Relaxed structures from a DFT study of Mn on Ge's site in GeTe (R3m)

They can include metastable forms and reference structures, such as a clean host or a free molecule. Learned potentials proposed many of the starting structures, and made any amorphous part.

A periodic cell (Ge24MnTe25, charge +3), relaxed in r2SCAN+rVV10 with forces of up to 0.10 eV/Å left:
50
Lattice="0 0 -10.8076 10.4285 6.0209 -3.6025 0 -12.0418 -3.6025" pbc="T T T"
Te 8.553 -7.069 -16.768
Ge 4.173 -4.885 -14.43
Ge 8.379 -4.848 -14.427
Ge 10.409 -1.186 -14.404
Te 0.052 -9.877 -13.273
Te 2.124 -6.062 -12.954
Te 6.308 1.25 -12.974
Te 6.343 -6.033 -12.924
Te 4.239 -2.421 -12.946
Te 8.385 -2.412 -12.897
Ge 2.009 -3.678 -10.889
Ge 6.147 -3.616 -10.886
Ge 4.11 -0.025 -10.881
Ge 6.25 3.577 -10.851
Ge 4.134 -7.229 -10.816
Ge 10.375 -3.572 -10.799
Ge 8.257 -0.008 -10.842
Ge 10.41 3.662 -10.822
Te 1.887 -1.118 -9.635
Te 6.215 -1.175 -9.35
Te 4.211 2.401 -9.404
Te 2.105 -8.46 -9.323
Te 0.022 -4.816 -9.325
Te 4.162 -4.8 -9.345
Te 10.417 -1.134 -9.343
Te 8.378 2.445 -9.312
Te 8.485 -4.864 -9.188
Ge 6.254 -6.01 -7.287
Ge 8.294 -2.466 -7.269
Ge 10.408 1.126 -7.283
Ge 2.047 -6.016 -7.232
Ge 4.18 -2.428 -7.198
Ge 2.03 1.164 -7.223
Ge 6.234 1.182 -7.224
Ge 8.312 4.793 -7.211
Te 4.217 -7.187 -5.768
Te 8.375 0.001 -5.769
Te 2.027 -10.86 -5.704
Te 2.091 -3.577 -5.725
Te 6.273 -3.588 -5.747
Te 0.035 0.007 -5.678
Te 4.171 0.01 -5.713
Te 6.285 3.626 -5.711
Mn 10.414 5.984 -3.881
Ge 2.129 -8.46 -3.683
Ge 4.155 2.395 -3.657
Ge 8.341 2.432 -3.689
Ge 2.086 -1.21 -3.64
Ge 6.279 -1.202 -3.617
Te 0.053 -2.268 -2.007

A periodic cell (Ge24MnTe25, charge +3, net moment 4 μB), relaxed in r2SCAN+rVV10 with forces of up to 0.10 eV/Å left:
50
Lattice="0 0 -10.8076 10.4285 6.0209 -3.6025 0 -12.0418 -3.6025" pbc="T T T"
Ge 8.311 -4.856 -14.458
Ge 10.39 -1.197 -14.494
Ge 6.239 -8.438 -14.437
Te 0.026 -9.614 -12.979
Te 4.204 -2.402 -12.951
Te 8.381 -2.385 -12.991
Te 6.288 1.24 -12.986
Te 8.428 4.865 -13.001
Te 2.131 -6.027 -12.941
Te 6.295 -6.018 -12.919
Ge 4.157 -7.279 -10.87
Ge 6.21 -3.616 -10.857
Ge 10.386 3.602 -10.86
Ge 10.359 -3.654 -10.847
Ge 2.082 -3.607 -10.837
Ge 4.139 -0.057 -10.81
Ge 8.296 -0.016 -10.842
Te 2.114 -8.436 -9.394
Te 0.054 -4.778 -9.359
Te 4.222 -4.819 -9.382
Te 2.12 -1.197 -9.375
Te 8.394 -4.815 -9.319
Te 6.281 -1.163 -9.343
Te 4.198 2.418 -9.338
Te 8.369 2.44 -9.323
Ge 4.156 -2.456 -7.289
Ge 2.036 1.171 -7.277
Ge 6.213 1.207 -7.265
Ge 8.322 4.796 -7.262
Ge 2.04 -6.05 -7.234
Ge 6.267 -6.045 -7.239
Ge 8.348 -2.429 -7.231
Ge 10.396 1.156 -7.243
Te 4.219 -7.214 -5.782
Te 2.124 -3.596 -5.78
Te 6.318 -3.588 -5.755
Te 4.186 0.02 -5.793
Te 8.369 0.029 -5.769
Te 2.027 -10.869 -5.732
Te 0.025 -7.202 -5.746
Te 0.032 0.016 -5.749
Te 6.302 3.631 -5.747
Ge 4.131 2.386 -3.676
Ge 2.028 -8.436 -3.6
Ge 4.137 -4.856 -3.63
Ge 2.021 -1.237 -3.641
Ge 6.21 -1.227 -3.632
Ge 8.331 2.423 -3.637
Te 0.036 -2.369 -2.109
Mn 0.02 0.003 -0.18

A periodic cell (Ge24MnTe25, charge +1, net moment 2 μB), relaxed in r2SCAN+rVV10:
50
Lattice="0 0 -10.8076 10.4285 6.0209 -3.6025 0 -12.0418 -3.6025" pbc="T T T"
Ge 8.33 -4.842 -14.447
Ge 10.386 -1.21 -14.45
Te 0.034 -9.741 -13.103
Te 8.449 4.875 -13.06
Te 2.11 -6.04 -12.961
Te 6.306 1.222 -12.964
Te 6.284 -6.015 -12.926
Te 4.22 -2.417 -12.923
Te 8.368 -2.407 -12.918
Ge 2.048 -3.62 -10.86
Ge 6.179 -3.584 -10.871
Ge 4.15 -0.001 -10.885
Ge 8.318 -0.005 -10.865
Ge 10.402 3.613 -10.851
Ge 4.136 -7.266 -10.837
Ge 10.39 -3.609 -10.843
Ge 6.261 3.609 -10.817
Te 2.016 -1.119 -9.507
Te 0.026 -4.832 -9.357
Te 6.255 -1.175 -9.367
Te 2.11 -8.436 -9.31
Te 8.435 -4.853 -9.271
Te 4.187 -4.785 -9.34
Te 4.219 2.427 -9.339
Te 8.369 2.42 -9.322
Ge 6.248 -6.019 -7.281
Ge 8.319 -2.45 -7.255
Ge 8.32 4.796 -7.263
Ge 2.067 -6.021 -7.239
Ge 4.146 -2.452 -7.234
Ge 10.408 1.145 -7.246
Ge 2.065 1.192 -7.232
Ge 6.211 1.19 -7.238
Te 4.217 -7.211 -5.768
Te 0.027 -7.182 -5.702
Te 2.096 -3.6 -5.716
Te 6.259 -3.598 -5.749
Te 0.021 0.009 -5.721
Te 4.185 0.017 -5.713
Te 8.38 -0.018 -5.74
Te 6.272 3.615 -5.726
Mn 10.417 6.009 -3.885
Ge 2.066 -8.447 -3.669
Ge 4.154 -4.852 -3.66
Ge 2.064 -1.237 -3.661
Ge 4.186 2.404 -3.696
Ge 8.347 2.397 -3.677
Ge 6.257 -1.227 -3.631
Te 2.051 1.173 -2.15
Te 0.032 -2.284 -2.06

A periodic cell (Ge24MnTe25, charge +1, net moment 4 μB), relaxed in r2SCAN+rVV10:
50
Lattice="0 0 -10.8076 10.4285 6.0209 -3.6025 0 -12.0418 -3.6025" pbc="T T T"
Ge 8.323 -4.851 -14.482
Ge 10.383 -1.201 -14.461
Te 0.037 -9.63 -13.01
Te 2.111 -6.016 -12.953
Te 4.193 -2.397 -12.951
Te 8.359 -2.411 -12.952
Te 6.291 1.23 -12.965
Te 8.415 4.854 -13.02
Te 6.277 -6.01 -12.939
Ge 4.144 -7.274 -10.85
Ge 6.202 -3.607 -10.868
Ge 10.39 -3.632 -10.861
Ge 4.172 -0.035 -10.851
Ge 8.327 -0.013 -10.866
Ge 10.392 3.611 -10.88
Ge 2.075 -3.621 -10.841
Ge 6.247 3.605 -10.824
Te 2.115 -1.181 -9.408
Te 2.103 -8.433 -9.335
Te 0.031 -4.804 -9.34
Te 4.199 -4.805 -9.339
Te 8.37 -4.812 -9.327
Te 6.278 -1.189 -9.349
Te 4.206 2.423 -9.332
Te 8.365 2.417 -9.336
Ge 6.246 -6.02 -7.255
Ge 4.159 -2.454 -7.257
Ge 10.409 1.152 -7.263
Ge 8.325 4.804 -7.259
Ge 2.071 -6.039 -7.249
Ge 8.332 -2.423 -7.24
Ge 2.054 1.18 -7.245
Ge 6.205 1.197 -7.25
Te 4.21 -7.214 -5.76
Te 0.027 -7.215 -5.742
Te 2.098 -3.601 -5.75
Te 6.286 -3.599 -5.734
Te 0.009 0.003 -5.742
Te 4.182 0.009 -5.731
Te 8.369 0.012 -5.738
Te 6.266 3.613 -5.725
Ge 4.153 -4.83 -3.666
Ge 2.047 -1.227 -3.659
Ge 4.191 2.416 -3.702
Ge 8.344 2.391 -3.655
Ge 2.059 -8.419 -3.644
Ge 6.235 -1.213 -3.643
Te 0.02 -2.393 -2.127
Te 2.032 1.173 -2.122
Mn 0.036 0.015 -0.206

A periodic cell (Ge24MnTe25, charge -1, net moment 4 μB), relaxed in r2SCAN+rVV10 with forces of up to 0.10 eV/Å left:
50
Lattice="0 0 -10.8076 10.4285 6.0209 -3.6025 0 -12.0418 -3.6025" pbc="T T T"
Ge 8.347 -4.846 -14.512
Ge 10.415 -1.203 -14.466
Te 0.03 -9.622 -12.965
Te 2.108 -6.018 -12.958
Te 4.185 -2.403 -12.956
Te 8.357 -2.425 -12.967
Te 8.379 4.835 -13.034
Te 6.263 -6.024 -12.948
Te 6.248 1.21 -12.933
Ge 4.186 -7.256 -10.871
Ge 4.192 -0.018 -10.887
Ge 8.335 0.003 -10.874
Ge 10.405 3.627 -10.907
Ge 2.087 -3.597 -10.846
Ge 6.244 -3.625 -10.846
Ge 6.218 3.586 -10.839
Te 2.117 -1.193 -9.364
Te 6.275 -1.19 -9.354
Te 2.1 -8.44 -9.338
Te 0.022 -4.799 -9.344
Te 4.184 -4.813 -9.34
Te 8.358 -4.824 -9.332
Te 4.162 2.399 -9.327
Te 8.344 2.413 -9.345
Te 10.402 6.004 -9.307
Ge 0.018 -9.649 -7.259
Ge 2.08 -6.025 -7.252
Ge 6.241 -6.044 -7.265
Ge 4.169 -2.429 -7.264
Ge 2.069 1.189 -7.263
Ge 6.242 1.223 -7.268
Ge 8.369 4.832 -7.325
Ge 8.36 -2.426 -7.241
Ge 10.413 1.192 -7.244
Te 2.082 -3.596 -5.763
Te 0.017 -7.221 -5.748
Te 4.172 -7.239 -5.728
Te 6.282 -3.61 -5.74
Te 4.174 0.009 -5.736
Te 8.354 0.005 -5.736
Te 6.223 3.589 -5.67
Ge 4.257 2.455 -3.769
Ge 2.086 -8.409 -3.686
Ge 4.171 -4.833 -3.672
Ge 2.078 -1.185 -3.657
Ge 8.32 2.399 -3.659
Ge 6.252 -1.214 -3.648
Te 0 -2.395 -2.132
Te 1.94 1.119 -2.021
Mn 0.043 0.017 -0.101

A periodic cell (Ge24MnTe25, charge -3, net moment 4 μB), relaxed in r2SCAN+rVV10 with forces of up to 0.10 eV/Å left:
50
Lattice="0 0 -10.8076 10.4285 6.0209 -3.6025 0 -12.0418 -3.6025" pbc="T T T"
Te 10.393 -3.631 -16.498
Ge 8.399 -4.769 -14.587
Te 8.38 4.834 -13.022
Te 2.032 -6.056 -12.872
Te 6.194 -6.056 -12.868
Te 8.298 -2.456 -12.87
Te 4.126 -2.437 -12.874
Te 6.218 1.176 -12.876
Te 10.387 1.17 -12.867
Ge 0.043 -7.178 -10.956
Ge 4.248 -0.009 -10.964
Ge 8.4 0.035 -10.968
Ge 4.212 -7.186 -10.945
Ge 2.147 -3.568 -10.938
Ge 6.29 -3.573 -10.935
Ge 6.205 3.579 -10.817
Te 2.031 -8.465 -9.257
Te 4.12 -4.835 -9.264
Te 8.282 -4.847 -9.26
Te 2.062 -1.231 -9.295
Te 6.2 -1.242 -9.267
Te 10.383 -1.232 -9.275
Te 4.128 2.38 -9.294
Te 8.288 2.368 -9.268
Te 10.382 5.991 -9.285
Ge 0.074 -2.388 -7.375
Ge 4.234 -2.396 -7.357
Ge 8.449 4.87 -7.373
Ge 0.04 -9.604 -7.316
Ge 2.139 -5.967 -7.316
Ge 6.282 -5.975 -7.34
Ge 8.415 -2.391 -7.334
Ge 2.107 1.215 -7.267
Ge 6.317 1.213 -7.339
Te 4.131 -7.246 -5.67
Te 2.023 -3.631 -5.663
Te 6.212 -3.637 -5.662
Te 4.119 -0.03 -5.654
Te 8.299 -0.038 -5.661
Te 6.2 3.576 -5.655
Te 10.376 3.573 -5.656
Ge 2.12 -8.367 -3.756
Ge 4.233 -4.789 -3.756
Ge 4.312 2.487 -3.828
Ge 0.051 -4.815 -3.731
Ge 2.134 -1.187 -3.709
Ge 6.328 -1.188 -3.717
Ge 8.396 2.396 -3.74
Te 1.923 1.109 -1.982
Mn 0.035 0.006 -0.128

A periodic cell (Ge24MnTe25, net moment 5 μB), relaxed in r2SCAN+rVV10:
50
Lattice="0 0 -10.8076 10.4285 6.0209 -3.6025 0 -12.0418 -3.6025" pbc="T T T"
Ge 8.307 -4.863 -14.475
Ge 10.393 -1.197 -14.468
Te 0.041 -9.629 -13.02
Te 2.113 -6.02 -12.954
Te 4.19 -2.402 -12.95
Te 8.359 -2.415 -12.957
Te 6.28 1.219 -12.957
Te 8.399 4.848 -13.01
Te 6.263 -6.019 -12.943
Ge 6.217 -3.611 -10.86
Ge 10.411 -3.621 -10.862
Ge 4.181 -0.025 -10.86
Ge 8.329 -0.013 -10.865
Ge 10.375 3.603 -10.874
Ge 4.15 -7.266 -10.849
Ge 2.081 -3.615 -10.847
Ge 6.236 3.596 -10.845
Te 2.115 -1.176 -9.419
Te 2.094 -8.431 -9.33
Te 0.028 -4.805 -9.342
Te 4.189 -4.805 -9.335
Te 8.375 -4.813 -9.328
Te 6.275 -1.187 -9.35
Te 4.195 2.416 -9.337
Te 8.351 2.409 -9.339
Ge 4.168 -2.448 -7.266
Ge 6.218 1.197 -7.25
Ge 10.414 1.165 -7.255
Ge 8.334 4.811 -7.262
Ge 2.071 -6.026 -7.25
Ge 6.237 -6.035 -7.24
Ge 8.341 -2.42 -7.245
Ge 2.065 1.187 -7.243
Te 4.194 -7.219 -5.751
Te 2.094 -3.598 -5.754
Te 0.021 -7.213 -5.742
Te 6.284 -3.601 -5.737
Te 0.003 0.001 -5.744
Te 4.18 0.002 -5.729
Te 8.363 0.003 -5.733
Te 6.264 3.612 -5.725
Ge 2.072 -8.418 -3.654
Ge 4.156 -4.83 -3.665
Ge 2.069 -1.215 -3.661
Ge 4.203 2.422 -3.701
Ge 6.246 -1.22 -3.646
Ge 8.328 2.393 -3.64
Te 0.023 -2.382 -2.128
Te 2.047 1.179 -2.123
Mn 0.03 0.015 -0.185

A periodic cell (Ge24MnTe25, charge +2, net moment 3 μB), relaxed in r2SCAN+rVV10:
50
Lattice="0 0 -10.8076 10.4285 6.0209 -3.6025 0 -12.0418 -3.6025" pbc="T T T"
Ge 8.316 -4.857 -14.461
Ge 10.387 -1.209 -14.472
Te 0.024 -9.651 -13.005
Te 2.13 -6.03 -12.952
Te 8.376 -2.408 -12.964
Te 6.294 1.226 -12.975
Te 8.419 4.857 -13.001
Te 6.283 -6.02 -12.937
Te 4.21 -2.406 -12.949
Ge 4.155 -7.273 -10.851
Ge 6.205 -3.597 -10.856
Ge 10.388 -3.631 -10.858
Ge 8.312 -0.004 -10.858
Ge 10.383 3.608 -10.865
Ge 2.069 -3.619 -10.829
Ge 4.141 -0.036 -10.831
Ge 6.236 3.6 -10.842
Te 2.115 -8.433 -9.356
Te 0.035 -4.803 -9.351
Te 4.214 -4.806 -9.362
Te 2.086 -1.183 -9.404
Te 6.276 -1.167 -9.355
Te 8.403 -4.818 -9.323
Te 4.188 2.416 -9.332
Te 8.359 2.431 -9.339
Ge 4.155 -2.45 -7.276
Ge 8.323 4.798 -7.27
Ge 2.058 -6.024 -7.245
Ge 6.252 -6.035 -7.24
Ge 8.335 -2.429 -7.224
Ge 10.421 1.145 -7.247
Ge 2.06 1.183 -7.247
Ge 6.216 1.205 -7.25
Te 4.21 -7.206 -5.774
Te 2.108 -3.584 -5.769
Te 4.189 0.019 -5.758
Te 8.379 0.023 -5.758
Te 0.026 -7.194 -5.748
Te 6.291 -3.593 -5.748
Te 0.018 0.007 -5.743
Te 6.284 3.623 -5.736
Ge 4.152 -4.848 -3.65
Ge 2.053 -1.233 -3.654
Ge 4.161 2.4 -3.684
Ge 2.044 -8.443 -3.624
Ge 6.241 -1.23 -3.637
Ge 8.33 2.406 -3.638
Te 0.034 -2.359 -2.115
Te 2.033 1.17 -2.133
Mn 0 -0.002 -0.21

A periodic cell (Ge24MnTe25, charge -3, net moment 4 μB), relaxed in r2SCAN+rVV10:
50
Lattice="0 0 -10.8076 10.4285 6.0209 -3.6025 0 -12.0418 -3.6025" pbc="T T T"
Te 8.252 -7.258 -16.473
Te 10.244 -3.633 -16.391
Ge 6.379 -8.344 -14.679
Ge 8.313 -4.823 -14.607
Ge 10.409 -1.228 -14.627
Mn 2.029 -10.845 -13.941
Te 1.982 -6.059 -12.865
Te 10.302 -6.08 -12.888
Te 6.151 -6.049 -12.879
Te 4.052 -2.416 -12.883
Te 8.242 -2.448 -12.893
Te 6.19 1.175 -12.899
Te 10.327 1.161 -12.863
Te 4.177 -9.618 -12.78
Ge 4.356 -0.049 -11.08
Ge 4.152 -7.213 -10.966
Ge 8.326 -7.226 -10.988
Ge 10.349 -3.576 -11.001
Ge 2.089 -3.55 -10.971
Ge 8.379 0.036 -11.004
Ge 10.401 3.608 -11.008
Ge 2.05 -10.844 -10.863
Ge 6.319 -3.645 -10.944
Te 6.177 -8.456 -9.261
Te 1.988 -8.447 -9.27
Te 4.089 -4.84 -9.264
Te 8.231 -4.849 -9.297
Te 6.155 -1.25 -9.258
Te 10.349 -1.278 -9.286
Te 8.249 2.358 -9.279
Te 1.962 -1.322 -9.19
Ge 4.152 -9.628 -7.392
Ge 2.098 -5.97 -7.379
Ge 6.241 -5.997 -7.39
Ge 4.134 -2.393 -7.424
Ge 8.374 -2.426 -7.361
Ge 6.244 1.198 -7.363
Ge 10.422 1.296 -7.348
Te 1.937 -10.903 -5.862
Te 4.099 -7.239 -5.694
Te 1.986 -3.654 -5.687
Te 6.159 -3.653 -5.66
Te 4.09 -0.05 -5.669
Te 8.266 -0.037 -5.653
Te 10.329 3.555 -5.699
Ge 2.12 -8.213 -3.883
Ge 4.199 -4.784 -3.785
Ge 2.061 -1.27 -3.789
Ge 6.304 -1.196 -3.783
Ge 8.343 2.399 -3.785

A periodic cell (Ge49MnTe50, charge -1, net moment 4 μB), relaxed in r2SCAN+rVV10:
100
Lattice="10.4285 -6.0209 -7.205 0 12.0418 -7.205 10.4285 6.0209 7.205" pbc="T T T"
Ge 10.445 3.591 -10.9
Ge 8.356 7.165 -10.876
Ge 12.527 7.153 -10.877
Te 10.442 -1.142 -9.391
Te 8.359 2.483 -9.404
Te 12.525 2.478 -9.4
Te 6.262 6.082 -9.383
Te 10.439 6.087 -9.376
Te 14.614 6.08 -9.382
Te 4.184 9.703 -9.388
Te 8.352 9.69 -9.382
Te 12.53 9.684 -9.389
Te 16.697 9.695 -9.381
Ge 10.444 1.157 -7.26
Ge 8.352 4.763 -7.262
Ge 12.539 4.758 -7.266
Ge 10.449 8.389 -7.25
Ge 14.613 8.393 -7.253
Ge 4.167 11.977 -7.262
Ge 16.714 11.976 -7.258
Ge 6.279 8.395 -7.249
Ge 8.36 11.993 -7.237
Ge 12.529 11.99 -7.24
Te 10.438 -3.562 -5.832
Te 8.357 0.063 -5.787
Te 12.524 0.064 -5.791
Te 6.246 3.665 -5.774
Te 10.441 3.675 -5.79
Te 14.645 3.668 -5.768
Te 4.184 7.291 -5.783
Te 8.356 7.283 -5.788
Te 12.532 7.279 -5.786
Te 16.696 7.287 -5.787
Te 2.064 10.921 -5.825
Te 6.269 10.903 -5.769
Te 14.608 10.897 -5.768
Te 18.808 10.914 -5.806
Te 10.441 10.902 -5.745
Ge 14.615 -1.255 -3.65
Ge 6.281 -1.25 -3.651
Ge 10.445 -1.24 -3.652
Ge 16.728 2.347 -3.655
Ge 2.098 5.977 -3.656
Ge 10.447 5.99 -3.653
Ge 18.794 5.978 -3.655
Ge 4.191 9.601 -3.676
Ge 8.343 9.608 -3.65
Ge 16.696 9.604 -3.677
Ge 6.266 13.198 -3.66
Ge 14.61 13.204 -3.666
Ge 4.151 2.35 -3.638
Ge 8.351 2.368 -3.644
Ge 12.542 2.364 -3.646
Ge 6.257 5.979 -3.644
Ge 14.636 5.983 -3.647
Ge 12.536 9.595 -3.644
Ge 10.441 13.216 -3.642
Te 6.255 1.276 -2.172
Te 10.443 1.272 -2.183
Te 14.619 1.272 -2.178
Te 4.173 4.868 -2.168
Te 8.357 4.886 -2.185
Te 12.531 4.881 -2.186
Te 16.708 4.864 -2.173
Te 6.255 8.49 -2.172
Te 10.436 8.498 -2.166
Te 14.627 8.488 -2.163
Te 8.361 12.103 -2.169
Te 12.519 12.106 -2.169
Te 1.99 1.216 -2.121
Te 18.893 1.207 -2.112
Te 10.434 15.777 -2.144
Ge 6.259 3.564 -0.053
Ge 10.441 3.565 -0.057
Ge 14.628 3.564 -0.055
Ge 18.794 3.581 -0.054
Ge 4.195 7.194 -0.052
Ge 8.351 7.188 -0.052
Ge 12.522 7.187 -0.059
Ge 16.696 7.188 -0.053
Ge 6.288 10.787 -0.065
Ge 10.437 10.791 -0.057
Ge 14.603 10.785 -0.057
Ge 2.094 3.577 -0.04
Ge 8.361 14.431 -0.031
Ge 12.53 14.434 -0.036
Te 4.187 2.465 1.435
Te 8.351 2.474 1.423
Te 12.524 2.472 1.418
Te 16.701 2.47 1.426
Te 6.268 6.093 1.433
Te 10.435 6.09 1.418
Te 14.606 6.096 1.426
Te 8.358 9.688 1.441
Te 12.521 9.686 1.439
Te 10.442 13.314 1.437
Ge 8.355 4.78 3.546
Ge 12.53 4.785 3.547
Ge 10.44 8.381 3.496
Mn 10.419 6.032 7.045

A periodic cell (Ge49MnTe50, net moment 5 μB), relaxed in r2SCAN+rVV10:
100
Lattice="10.4285 -6.0209 -7.205 0 12.0418 -7.205 10.4285 6.0209 7.205" pbc="T T T"
Ge 10.435 3.584 -10.879
Ge 8.345 7.154 -10.87
Ge 12.528 7.152 -10.871
Te 10.43 -1.142 -9.38
Te 8.342 2.478 -9.391
Te 12.517 2.476 -9.394
Te 6.256 6.073 -9.376
Te 10.431 6.08 -9.377
Te 14.608 6.075 -9.375
Te 4.174 9.693 -9.376
Te 8.346 9.68 -9.377
Te 12.522 9.678 -9.376
Te 16.684 9.691 -9.375
Ge 10.44 1.149 -7.263
Ge 8.358 4.763 -7.257
Ge 12.518 4.762 -7.255
Ge 6.278 8.381 -7.249
Ge 10.438 8.367 -7.242
Ge 14.6 8.379 -7.246
Ge 4.179 11.973 -7.231
Ge 8.351 11.989 -7.238
Ge 12.526 11.986 -7.24
Ge 16.688 11.974 -7.23
Te 10.427 -3.588 -5.864
Te 8.352 0.054 -5.78
Te 12.516 0.053 -5.778
Te 6.254 3.666 -5.771
Te 10.431 3.666 -5.786
Te 14.614 3.662 -5.767
Te 4.175 7.291 -5.778
Te 8.347 7.27 -5.769
Te 12.517 7.271 -5.769
Te 16.691 7.291 -5.78
Te 2.032 10.923 -5.83
Te 6.256 10.891 -5.761
Te 10.434 10.89 -5.751
Te 14.605 10.89 -5.759
Te 18.812 10.916 -5.818
Ge 4.214 2.369 -3.65
Ge 16.656 2.37 -3.652
Ge 4.188 9.596 -3.665
Ge 16.683 9.594 -3.661
Ge 10.434 13.165 -3.654
Ge 14.61 13.2 -3.651
Ge 6.274 -1.266 -3.642
Ge 14.602 -1.266 -3.643
Ge 10.441 -1.244 -3.64
Ge 8.354 2.362 -3.63
Ge 12.523 2.362 -3.63
Ge 2.094 5.978 -3.647
Ge 6.27 5.98 -3.627
Ge 10.436 5.969 -3.641
Ge 14.609 5.982 -3.629
Ge 18.782 5.984 -3.647
Ge 8.351 9.585 -3.63
Ge 12.525 9.585 -3.628
Ge 6.269 13.196 -3.647
Te 2.046 1.235 -2.152
Te 18.815 1.238 -2.152
Te 6.267 1.265 -2.159
Te 10.431 1.259 -2.163
Te 14.597 1.265 -2.16
Te 4.176 4.877 -2.168
Te 8.345 4.871 -2.168
Te 12.519 4.869 -2.169
Te 16.69 4.874 -2.17
Te 6.251 8.483 -2.154
Te 10.429 8.479 -2.16
Te 14.61 8.481 -2.151
Te 8.345 12.097 -2.169
Te 12.518 12.099 -2.172
Te 10.431 15.757 -2.157
Ge 2.094 3.584 -0.037
Ge 6.256 3.559 -0.042
Ge 10.438 3.56 -0.039
Ge 14.622 3.557 -0.045
Ge 18.779 3.586 -0.04
Ge 4.182 7.184 -0.043
Ge 8.349 7.178 -0.033
Ge 12.521 7.176 -0.034
Ge 16.695 7.186 -0.044
Ge 6.274 10.781 -0.034
Ge 10.44 10.789 -0.045
Ge 14.604 10.78 -0.036
Ge 8.35 14.421 -0.027
Ge 12.523 14.423 -0.022
Te 4.173 2.469 1.44
Te 8.339 2.474 1.433
Te 12.526 2.468 1.431
Te 16.691 2.47 1.435
Te 6.257 6.083 1.44
Te 10.427 6.077 1.44
Te 14.604 6.084 1.44
Te 8.359 9.686 1.445
Te 12.505 9.683 1.444
Te 10.428 13.305 1.441
Ge 12.527 4.769 3.549
Ge 10.439 8.369 3.547
Ge 8.346 4.767 3.552
Mn 10.404 6.022 6.97

A periodic cell (Ge49MnTe50, net moment 5 μB), relaxed in r2SCAN+rVV10:
100
Lattice="10.4285 -6.0209 -7.205 0 12.0418 -7.205 10.4285 6.0209 7.205" pbc="T T T"
Ge 10.432 3.623 -10.867
Ge 8.36 7.225 -10.865
Ge 12.505 7.225 -10.862
Te 10.434 -1.198 -9.384
Te 8.351 2.417 -9.386
Te 12.516 2.417 -9.386
Te 6.265 6.024 -9.392
Te 10.433 6.027 -9.386
Te 14.602 6.021 -9.39
Te 4.181 9.639 -9.388
Te 8.353 9.638 -9.385
Te 12.512 9.637 -9.383
Te 16.685 9.639 -9.388
Ge 10.433 1.201 -7.248
Ge 8.346 4.823 -7.241
Ge 12.52 4.822 -7.243
Ge 6.259 8.429 -7.248
Ge 10.433 8.424 -7.239
Ge 14.607 8.431 -7.248
Te 10.438 -3.652 -5.835
Te 8.348 0.002 -5.779
Te 12.518 0.001 -5.78
Te 6.255 3.61 -5.767
Te 10.432 3.611 -5.785
Te 14.611 3.615 -5.765
Te 4.176 7.231 -5.776
Te 8.344 7.227 -5.782
Te 12.524 7.226 -5.783
Te 16.694 7.233 -5.778
Te 6.266 10.835 -5.781
Te 14.607 10.84 -5.782
Te 2.082 10.857 -5.821
Te 10.433 10.853 -5.758
Te 18.811 10.865 -5.83
Ge 10.434 -1.19 -3.658
Ge 4.174 9.637 -3.661
Ge 16.692 9.64 -3.663
Ge 10.433 13.22 -3.651
Ge 6.268 -1.205 -3.643
Ge 14.597 -1.204 -3.64
Ge 4.193 2.425 -3.643
Ge 8.348 2.419 -3.628
Ge 12.517 2.419 -3.627
Ge 16.678 2.423 -3.639
Ge 2.087 6.03 -3.639
Ge 6.264 6.032 -3.63
Ge 10.431 6.03 -3.633
Ge 14.605 6.033 -3.628
Ge 18.779 6.027 -3.638
Ge 8.34 9.632 -3.625
Ge 12.526 9.631 -3.629
Ge 6.253 13.249 -3.643
Ge 14.611 13.247 -3.641
Te 6.262 1.21 -2.176
Te 10.433 1.207 -2.166
Te 14.608 1.21 -2.176
Te 4.178 4.822 -2.174
Te 8.347 4.82 -2.167
Te 12.519 4.822 -2.169
Te 16.688 4.82 -2.174
Te 6.252 8.436 -2.164
Te 10.436 8.438 -2.169
Te 14.614 8.433 -2.168
Te 8.35 12.042 -2.178
Te 12.514 12.039 -2.176
Te 2.045 1.178 -2.149
Te 18.823 1.178 -2.146
Te 10.435 15.725 -2.142
Ge 4.187 -0.007 -0.025
Ge 8.351 0.014 -0.032
Ge 12.514 0.012 -0.033
Ge 16.692 -0.01 -0.026
Ge 2.083 3.627 -0.028
Ge 6.253 3.612 -0.031
Ge 10.433 3.615 -0.035
Ge 14.61 3.611 -0.033
Ge 18.785 3.624 -0.027
Ge 4.182 7.23 -0.03
Ge 8.344 7.238 -0.04
Ge 12.52 7.237 -0.04
Ge 16.68 7.226 -0.03
Ge 6.263 10.839 -0.034
Ge 14.602 10.836 -0.034
Ge 10.43 10.854 -0.035
Ge 8.34 14.471 -0.026
Ge 12.53 14.464 -0.027
Te 4.173 2.409 1.433
Te 8.349 2.421 1.429
Te 12.517 2.419 1.429
Te 16.693 2.408 1.43
Te 6.269 6.02 1.429
Te 10.432 6.026 1.419
Te 14.595 6.02 1.428
Te 8.35 9.64 1.425
Te 12.514 9.641 1.426
Te 10.434 13.251 1.429
Ge 8.345 4.822 3.558
Ge 12.521 4.818 3.556
Ge 10.428 8.432 3.556
Mn 10.47 6.003 7.036
